Tetragonal Cr9Ag2CuO16 from first principles

The starting structure is that of Co9Cu3O16 (C222), with Co replaced by Cr, and the Cu on one of its sites replaced by Ag.

VASP relaxed the atoms and the lattice in PBE+U, with PBE PAW potentials (O, Cr_pv, Cu, Ag), a 520 eV cutoff, Gaussian smearing of 0.05 eV, U = 3.7 eV on Cr d and 4×4×3 k-points along the computed cell's own vectors. r2SCAN was run once at that geometry, with no U, from the same starting spins. Its potential for Cr has the 3p shell in the core. The spins are collinear and spin–orbit coupling is left out, so no moment has an orbital part. An atom's moment is the part within a sphere round it, so the atoms' moments needn't add up to the cell's. In a test, such moments on V to Ni lay typically 0.2 to 0.4 μB from measured ordered moments. In a test, a search of spin orders like the one below ended with antiparallel spins for three in four known antiferromagnets, and with parallel ones for seven in eight ferromagnets.

Computing times, on virtual CPUs of a shared Intel Xeon server
Method | k-points | Work | Runs | Total CPU time
PBE+U (VASP) | 4×4×3 | 1 cell of 28 atoms, relaxed | 10 | 23 h
r2SCAN (VASP) | 4×4×3 | 1 cell of 28 atoms, fixed geometry | 1 | 7.6 h
A total includes any relaxation, mostly from another method's geometry, and further runs for band edges, spin states, other properties or references, whose cells and meshes can differ.

In a metal, r2SCAN tends to overstate moments. The PBE+U formation energy is against the pure elements, each relaxed by the same method but with no U on Cr. It includes the fitted corrections of Wang et al. (2021) that the Materials Project uses: −0.687 eV for each O and −1.999 eV for each Cr. In a test on known compounds, such values lay typically 0.05 eV per atom from measured enthalpies, and over 0.18 in one case of ten. It doesn't show whether the crystal is stable against other compounds.

The crystal is tetragonal, P-4m2 (No. 115), with a = 6.021 Å, c = 8.826 Å. These and the sites are of the conventional cell, and the computed one has 28 atoms.

Element | Site | Position | Spin moment in PBE+U (μB) | Spin moment in r2SCAN (μB)
O | 4j | 0, 0.2731, 0.1438 | −0.11 | −0.07
O | 4k | 1/2, 0.2850, 0.1004 | −0.13 | −0.08
O | 4k | 0.2406, 1/2, 0.3596 | −0.07 | −0.05
O | 4j | 0.2162, 0, 0.3988 | −0.09 | −0.05
Cr | 4k | 0.2502, 1/2, 0.1230 | 2.95 | 2.84
Cr | 4j | 0, 0.2455, 0.3752 | 2.98 | 2.90
Cr | 1c | 1/2, 1/2, 1/2 | 3.12 | 3.10
Cu | 1a | 0, 0, 0 | −0.49 | −0.44
Ag | 2g | 1/2, 0, 0.2453 | −0.20 | −0.13

Property | Method and value
Net spin moment of the 28-atom cell | PBE+U gives 25.00 μB, r2SCAN gives 25.00 μB
Formation energy | PBE+U gives −1.929 eV/atom
Volume | PBE+U gives 11.43 Å³ per atom

In PBE+U the state given has antiparallel spins that don't cancel, and no gap or one of under 0.1 eV. Its spins started with sizes of 4 μB on Cr and 1 μB on Cu. The crystal was first relaxed from a start with parallel spins, and two other patterns of signs were then tried at that geometry. The first state is the one given. The nearest other had antiparallel spins that don't cancel, with a net moment of 19.00 μB for this cell, and lay 16 meV per atom of Cr or Cu above it. An order that wasn't tried may lie lower. The relaxation kept the symmetry of the atoms and their starting spins. Any distortions of under 0.02 Å were then averaged out. The crystal started in the space group C222 and ended in P-4m2.